Mo4B2SnGe (P-6m2)

This crystal was derived from Nb4B2SnGe (P-6m2) by replacing Nb by Mo.

Our DFT code relaxed the cell in r2SCAN, with our DFT code's soft PAW datasets, plane waves to 500 eV, Gaussian smearing of 0.1 eV. A copy was also relaxed with the hybrid HSE06 (our DFT code) and PBEsol (our DFT code).

Computing times, on virtual CPUs of a shared AMD EPYC server
Method | k-points | One run
r2SCAN (our DFT code) | 12×12×3 | 58 s on 1 CPU
PBEsol (our DFT code) | 12×12×3 | 25 s on 1 CPU
r2SCAN-L (VASP) | 12×12×3 | not given
SCAN (GPAW) | 12×12×3 | not given
HSEsol (our DFT code) | 10×10×3 | 72 s on 4 CPUs
HSE06 (our DFT code) | 10×10×3 | 72 s on 4 CPUs
PBEsol+DMFT (w2dynamics) | 16×16×4 | not given
One run is the wall time to compute the 8-atom cell from scratch, at fixed geometry with those k-points, plus any analysis of its bands, orbitals and charges, which differs between methods. DMFT's k-points and times are for primitive cells, which can have fewer atoms, and one run covers its bands and all the iterations of its loop.

The resistivity is only the part that phonons cause in a perfect, ordered crystal, by the Boltzmann equation with harmonic phonons and no thermal expansion. In tests, half of 74 compounds measured 1.1 to 2 times r2SCAN's value, or 1.2 to 2.1 times PBEsol's, in part from their defects. A quarter measured more, carbides often several times as much, and a few about a third less than was computed. The mean over directions is the inverse of the mean conductivity, and is near a polycrystal's value. HSE06 tends to make a metal's bands too wide and its moments too large, so a GGA is often nearer to measurement.

The crystal is hexagonal (P-6m2). Its primitive cell in POSCAR format:
Mo4B2SnGe
1.0
3.2167 0 0
-1.6084 2.7858 0
0 0 12.7441
B Ge Mo Sn
2 1 4 1
Direct
0.6667 0.3333 0.2634
0.6667 0.3333 0.7366
0.3333 0.6667 0.5
0 0 0.357
0 0 0.643
0.3333 0.6667 0.1751
0.3333 0.6667 0.8249
0 0 0

At 0 K, r2SCAN finds no imaginary vibration in a supercell of 400 atoms.

Property | r2SCAN | HSE06 | PBEsol
Formation energy (eV/atom) | −0.181 | −0.198 | −0.233
Volume per atom (Å³) | 14.28 | 14.03 | 14.02
Resistivity from phonons at 300 K (mean over directions), in μΩ cm | 29.9 | n/a | 28.0
Bulk modulus (GPa) | n/a | n/a | 206

It has no band gap in r2SCAN, and the states at the Fermi level are mainly Mo d. It has none in HSEsol or HSE06 either. Dynamical mean-field theory (PBEsol+DMFT in w2dynamics; U = 3.2 eV and J = 0.53 eV on Mo d) describes the paramagnet at 600 K. Such results depend on U and J. The paramagnet is a Fermi liquid. It has a mass enhancement of 1.1 and no large unscreened d moment.